Relaxed structures: LiGaSi2O6

Films of LiGaSi2O6 with (001) faces were cut to different thicknesses. Each has the bulk's composition, and bare surfaces. The in-plane lattice was held at the bulk's, and all atoms relaxed.

LiGaSi2O6 (C2/c), relaxed in r2SCAN+D4:
{"group": "C2/c", "cell": {"a": 9.522, "b": 8.564, "c": 5.26, "beta": 110.19}, "sites": [["Ga", "4e", 0, 0.4019, 0.25], ["Li", "4e", 0, 0.2425, 0.75], ["O", "8f", 0.114, 0.4156, 0.6447], ["O", "8f", 0.1331, 0.2623, 0.1689], ["O", "8f", 0.1423, 0.0052, 0.4556], ["Si", "8f", 0.2023, 0.0914, 0.2384]]}

The (001) surface of LiGaSi2O6 (C2/c), 5.0 Å film, relaxed in HSE06:
20
Lattice="6.451 -0.0025 0 -0.6913 6.4138 0 0 0 17.5126" pbc="T T F"
O 3.936 1.275 6.183
O 2.733 3.738 6.419
Li 2.848 5.951 6.364
O 5.574 3.443 6.558
Si 4.083 2.713 6.78
Ga 0.898 3.698 6.86
O 1.021 5.563 7.319
O 1.296 1.919 8.002
Si 1.172 0.248 8.351
O 3.905 2.63 8.466
O 5.569 6.237 9.047
Si 2.542 2.208 9.162
O 2.419 0.537 9.511
O 2.002 3.307 10.193
Ga 2.125 5.172 10.652
Si 5.391 6.154 10.733
O 3.9 5.424 10.955
Li 0.175 2.919 11.149
O 0.29 5.132 11.094
O 6.229 1.178 11.329

The (001) surface of LiGaSi2O6 (C2/c), 5.0 Å film, relaxed in PBEsol:
20
Lattice="6.4382 -0.0001 0 -0.6875 6.4014 0 0 0 17.5126" pbc="T T F"
O 3.944 1.243 6.212
O 2.749 3.735 6.421
Li 2.876 5.896 6.389
O 5.575 3.446 6.551
Si 4.092 2.694 6.795
Ga 0.913 3.674 6.871
O 1.041 5.548 7.304
O 1.295 1.922 7.995
Si 1.164 0.239 8.342
O 3.927 2.641 8.496
O 5.532 6.213 9.017
Si 2.543 2.214 9.171
O 2.413 0.531 9.518
O 1.979 3.306 10.208
Ga 2.108 5.18 10.642
Si 5.366 6.16 10.717
O 3.883 5.408 10.962
Li 0.144 2.958 11.124
O 0.272 5.119 11.092
O 6.202 1.21 11.3

The (001) surface of LiGaSi2O6 (C2/c), 5.0 Å film, relaxed in r2SCAN:
20
Lattice="6.4275 0.0055 0 -0.6808 6.3914 0 0 0 17.5126" pbc="T T F"
O 3.962 1.249 6.226
O 2.761 3.721 6.435
Li 2.902 5.89 6.394
O 5.58 3.442 6.579
Si 4.102 2.694 6.809
Ga 0.927 3.674 6.879
O 1.047 5.539 7.321
O 1.305 1.919 7.993
Si 1.163 0.247 8.338
O 3.917 2.624 8.499
O 5.534 6.226 9.014
Si 2.541 2.205 9.175
O 2.399 0.534 9.52
O 1.976 3.304 10.192
Ga 2.096 5.17 10.633
Si 5.348 6.155 10.704
O 3.871 5.407 10.934
Li 0.121 2.954 11.118
O 0.262 5.123 11.078
O 6.17 1.209 11.286

The (001) surface of LiGaSi2O6 (C2/c), 5.0 Å film, relaxed in r2SCAN+D4:
20
Lattice="6.404 0.0015 0 -0.6823 6.3676 0 0 0 17.5126" pbc="T T F"
O 3.96 1.226 6.247
O 2.761 3.701 6.435
Li 2.911 5.845 6.408
O 5.565 3.427 6.578
Si 4.096 2.676 6.818
Ga 0.932 3.653 6.882
O 1.049 5.514 7.324
O 1.301 1.912 7.991
Si 1.156 0.243 8.334
O 3.91 2.617 8.509
O 5.5 6.193 9.004
Si 2.533 2.198 9.179
O 2.388 0.529 9.521
O 1.957 3.295 10.189
Ga 2.074 5.155 10.63
Si 5.314 6.134 10.694
O 3.846 5.383 10.934
Li 0.096 2.963 11.105
O 0.245 5.108 11.077
O 6.133 1.216 11.265

The (001) surface of LiGaSi2O6 (C2/c), 7.4 Å film, relaxed in HSE06:
30
Lattice="6.451 -0.0025 0 -0.6913 6.4138 0 0 0 19.9916" pbc="T T F"
O 4.357 1.382 6.546
Li 3.492 6.008 6.679
O 3.113 3.854 6.891
O 1.381 1.644 7.17
Si 4.396 2.8 7.2
O 5.84 3.62 7.229
Ga 1.266 3.51 7.354
O 1.33 5.489 8.06
Si 1.236 0.488 8.192
O 6.152 0.179 8.682
O 4.15 2.541 8.925
O 1.581 3.355 9.387
O 2.112 0.868 9.675
Si 2.821 2.366 9.806
Li 5.844 2.762 9.996
Ga 1.578 5.197 9.996
Si 5.081 6.128 10.185
O 3.667 5.263 10.316
O -0.254 5.003 10.604
O 5.805 1.054 11.067
O 3.242 2.792 11.31
Si 3.383 4.352 11.799
O 1.894 4.982 11.931
Ga -0.066 4.707 12.638
Si 6.036 1.327 12.792
O 0.247 2.853 12.763
O 4.518 4.619 12.821
O 0.77 0.166 13.101
Li 2.871 0.773 13.313
O 4.63 1.136 13.446

The (001) surface of LiGaSi2O6 (C2/c), 7.4 Å film, relaxed in PBEsol:
30
Lattice="6.4382 -0.0001 0 -0.6875 6.4014 0 0 0 19.9916" pbc="T T F"
O 4.359 1.353 6.559
Li 3.491 5.958 6.722
O 3.119 3.854 6.894
O 1.389 1.64 7.136
Si 4.397 2.782 7.209
O 5.835 3.633 7.24
Ga 1.273 3.507 7.355
O 1.357 5.476 8.04
Si 1.23 0.485 8.173
O 6.121 0.165 8.647
O 4.161 2.538 8.947
O 1.562 3.342 9.395
O 2.096 0.855 9.683
Si 2.819 2.359 9.821
Li 5.877 2.808 9.996
Ga 1.586 5.198 9.996
Si 5.069 6.12 10.171
O 3.652 5.241 10.309
O -0.257 4.976 10.596
O 5.792 1.072 11.045
O 3.223 2.768 11.344
Si 3.377 4.341 11.818
O 1.887 5 11.952
Ga -0.062 4.706 12.636
Si 6.009 1.334 12.783
O 0.264 2.854 12.752
O 4.508 4.622 12.856
O 0.774 0.178 13.098
Li 2.826 0.772 13.27
O 4.593 1.143 13.433

The (001) surface of LiGaSi2O6 (C2/c), 7.4 Å film, relaxed in r2SCAN:
30
Lattice="6.4275 0.0055 0 -0.6808 6.3914 0 0 0 19.9916" pbc="T T F"
O 4.364 1.369 6.563
Li 3.513 5.96 6.71
O 3.12 3.844 6.911
O 1.385 1.646 7.162
Si 4.394 2.784 7.224
O 5.827 3.625 7.27
Ga 1.275 3.511 7.369
O 1.347 5.47 8.045
Si 1.225 0.483 8.176
O 6.115 0.171 8.655
O 4.142 2.521 8.948
O 1.575 3.341 9.401
O 2.091 0.854 9.683
Si 2.811 2.348 9.828
Li 5.863 2.801 9.996
Ga 1.587 5.191 9.996
Si 5.057 6.11 10.164
O 3.648 5.234 10.308
O -0.251 4.981 10.59
O 5.768 1.06 11.044
O 3.221 2.771 11.337
Si 3.373 4.334 11.816
O 1.89 4.982 11.947
Ga -0.05 4.702 12.623
O 0.258 2.848 12.722
Si 6.002 1.339 12.767
O 4.511 4.617 12.83
O 0.765 0.18 13.081
Li 2.827 0.796 13.282
O 4.598 1.158 13.429

The (001) surface of LiGaSi2O6 (C2/c), 7.4 Å film, relaxed in r2SCAN+D4:
30
Lattice="6.404 0.0015 0 -0.6823 6.3676 0 0 0 19.9916" pbc="T T F"
O 4.351 1.353 6.575
Li 3.512 5.923 6.726
O 3.112 3.83 6.917
O 1.379 1.639 7.159
Si 4.38 2.768 7.234
O 5.806 3.615 7.278
Ga 1.272 3.501 7.373
O 1.346 5.446 8.042
Si 1.217 0.477 8.171
O 6.084 0.16 8.646
O 4.129 2.507 8.957
O 1.562 3.323 9.406
O 2.078 0.842 9.684
Si 2.799 2.333 9.834
Li 5.85 2.798 9.996
Ga 1.581 5.173 9.996
Si 5.031 6.083 10.158
O 3.626 5.206 10.307
O -0.257 4.957 10.585
O 5.744 1.057 11.035
O 3.201 2.75 11.345
Si 3.354 4.312 11.821
O 1.877 4.969 11.95
Ga -0.049 4.687 12.619
O 0.262 2.84 12.714
Si 5.977 1.333 12.758
O 4.493 4.597 12.833
O 0.764 0.185 13.074
Li 2.802 0.806 13.266
O 4.573 1.154 13.417

The (001) surface of LiGaSi2O6 (C2/c), 9.9 Å film, relaxed in HSE06:
40
Lattice="6.451 -0.0025 0 -0.6913 6.4138 0 0 0 22.4706" pbc="T T F"
O 4.409 1.453 6.561
Li 3.508 6.082 6.824
O 3.19 3.938 6.896
O 1.482 1.753 7.136
Si 4.415 2.849 7.246
Ga 1.357 3.605 7.365
O 5.883 3.638 7.438
O 1.366 5.567 7.97
Si 1.298 0.576 8.14
O 6.218 0.328 8.609
O 4.132 2.604 8.969
O 1.604 3.445 9.403
Li 5.861 3.388 9.398
O 2.106 0.93 9.645
Si 2.806 2.418 9.841
O 3.608 5.475 9.875
Ga 1.778 5.3 9.955
Si 5.012 6.175 10.032
O -0.239 5.127 10.536
O 5.687 1.039 11.062
O 3.11 2.644 11.409
O 1.894 4.972 11.934
Si 3.093 3.922 12.439
Ga -0.124 4.799 12.516
Si 5.991 1.265 12.63
O 4.498 4.622 12.595
O 0.24 2.756 12.826
O 0.742 0.24 13.067
Li 2.936 0.295 13.073
O 4.665 1.079 13.502
O 2.578 3.355 13.862
Si 1.048 3.109 14.331
O 0.289 4.532 14.501
O 2.914 0.045 15.033
Ga 0.989 0.081 15.105
Si 4.382 0.833 15.225
O 0.864 1.933 15.335
Li 4.597 4.015 15.647
O 4.915 6.159 15.574
O 4.388 2.23 15.91

The (001) surface of LiGaSi2O6 (C2/c), 9.9 Å film, relaxed in PBEsol:
40
Lattice="6.4382 -0.0001 0 -0.6875 6.4014 0 0 0 22.4706" pbc="T T F"
O 4.409 1.421 6.557
O 3.194 3.933 6.9
Li 3.508 6.034 6.864
O 1.491 1.742 7.102
Si 4.413 2.824 7.247
Ga 1.359 3.594 7.363
O 5.877 3.638 7.449
O 1.387 5.55 7.953
Si 1.292 0.57 8.123
O 6.185 0.318 8.579
O 4.14 2.577 8.982
Li 5.872 3.344 9.421
O 1.583 3.425 9.412
O 2.085 0.914 9.655
Si 2.803 2.406 9.853
O 3.598 5.43 9.872
Ga 1.763 5.288 9.955
Si 4.999 6.159 10.022
O -0.233 5.104 10.529
O 5.674 1.061 11.037
O 3.106 2.618 11.434
O 1.888 4.977 11.942
Si 3.094 3.922 12.448
Ga -0.108 4.793 12.515
Si 5.978 1.274 12.618
O 4.495 4.651 12.599
O 0.258 2.765 12.815
Li 2.909 0.335 13.049
O 0.759 0.254 13.059
O 4.641 1.102 13.489
O 2.595 3.362 13.892
Si 1.05 3.109 14.347
O 0.268 4.531 14.518
O 2.904 0.041 15.021
Ga 0.983 0.085 15.108
Si 4.368 0.855 15.224
O 0.851 1.937 15.369
Li 4.585 4.046 15.607
O 4.899 6.148 15.571
O 4.371 2.258 15.914

The (001) surface of LiGaSi2O6 (C2/c), 9.9 Å film, relaxed in r2SCAN:
40
Lattice="6.4275 0.0055 0 -0.6808 6.3914 0 0 0 22.4706" pbc="T T F"
O 4.41 1.438 6.579
O 3.196 3.926 6.919
Li 3.528 6.036 6.861
O 1.488 1.753 7.127
Si 4.414 2.833 7.268
Ga 1.362 3.602 7.375
O 5.872 3.636 7.468
O 1.38 5.547 7.958
Si 1.294 0.573 8.126
O 6.188 0.328 8.588
O 4.128 2.579 8.992
Li 5.869 3.333 9.439
O 1.598 3.428 9.42
O 2.086 0.918 9.653
Si 2.799 2.399 9.861
O 3.595 5.455 9.873
Ga 1.767 5.283 9.96
Si 4.997 6.162 10.017
O -0.233 5.107 10.53
O 5.672 1.064 11.036
O 3.097 2.617 11.435
O 1.894 4.961 11.94
Si 3.091 3.91 12.453
Ga -0.106 4.784 12.51
Si 5.97 1.282 12.609
O 4.494 4.618 12.598
O 0.256 2.758 12.818
Li 2.9 0.348 13.031
O 0.744 0.248 13.05
O 4.642 1.103 13.478
O 2.582 3.353 13.883
Si 1.048 3.102 14.345
O 0.281 4.521 14.513
O 2.898 0.046 15.003
Ga 0.98 0.074 15.095
Si 4.356 0.848 15.203
O 0.854 1.923 15.344
Li 4.561 4.037 15.61
O 4.892 6.147 15.551
O 4.359 2.243 15.892

The (001) surface of LiGaSi2O6 (C2/c), 9.9 Å film, relaxed in r2SCAN+D4:
40
Lattice="6.404 0.0015 0 -0.6823 6.3676 0 0 0 22.4706" pbc="T T F"
O 4.399 1.422 6.589
O 3.19 3.911 6.931
Li 3.527 5.999 6.877
O 1.485 1.745 7.128
Si 4.4 2.815 7.28
Ga 1.358 3.59 7.383
O 5.852 3.62 7.483
O 1.378 5.522 7.959
Si 1.289 0.567 8.125
O 6.159 0.317 8.582
O 4.114 2.558 9.003
O 1.585 3.407 9.431
Li 5.853 3.301 9.453
O 2.07 0.906 9.66
Si 2.786 2.384 9.872
O 3.575 5.422 9.877
Ga 1.751 5.261 9.966
Si 4.973 6.133 10.015
O -0.235 5.083 10.528
O 5.652 1.065 11.025
O 3.083 2.597 11.446
O 1.884 4.945 11.943
Si 3.079 3.896 12.456
Ga -0.102 4.767 12.505
Si 5.949 1.278 12.599
O 4.478 4.608 12.593
O 0.261 2.755 12.81
O 0.746 0.253 13.04
Li 2.882 0.361 13.018
O 4.621 1.104 13.467
O 2.577 3.345 13.889
Si 1.043 3.093 14.345
O 0.271 4.506 14.511
O 2.883 0.042 14.987
Ga 0.973 0.07 15.088
Si 4.335 0.847 15.191
O 0.846 1.916 15.343
O 4.863 6.118 15.54
Li 4.525 4.031 15.594
O 4.336 2.24 15.882
